Relaxed structures: CuSn3O4

In CuSn3O4, every Cu atom was replaced by Zn or Cd. Each began in the structure of CuSn3O4, and the atoms and the lattice relaxed within its symmetry.

CdSn3O4 (P4mm), held on the lattice of CuSn3O4, relaxed in rev-vdW-DF2 (VASP):
{"group": "P4mm", "cell": {"a": 3.844, "c": 9.063}, "sites": [["Cd", "1b", 0.5, 0.5, 0.8808], ["O", "2c", 0, 0.5, 0.5059], ["O", "2c", 0, 0.5, 0.9998], ["Sn", "1a", 0, 0, 0.1137], ["Sn", "1a", 0, 0, 0.6254], ["Sn", "1b", 0.5, 0.5, 0.3686]]}
